Relaxed structures: AgCuO4

In AgCuO4, every Cu atom was replaced by Co or Ni. Each began in the structure of AgCuO4, and the atoms and the lattice relaxed within its symmetry.

AgCoO4 (Amm2), unstable to distortion according to a learned potential, relaxed in PBEsol (GPAW):
{"group": "Amm2", "cell": {"a": 4.109, "b": 2.838, "c": 10.718}, "sites": [["Ag", "2a", 0, 0, 0.8443], ["Co", "2b", 0.5, 0, 0.1577], ["O", "2a", 0, 0, 0.2005], ["O", "2a", 0, 0, 0.4744], ["O", "2b", 0.5, 0, 0.5524], ["O", "2b", 0.5, 0, 0.7706]]}
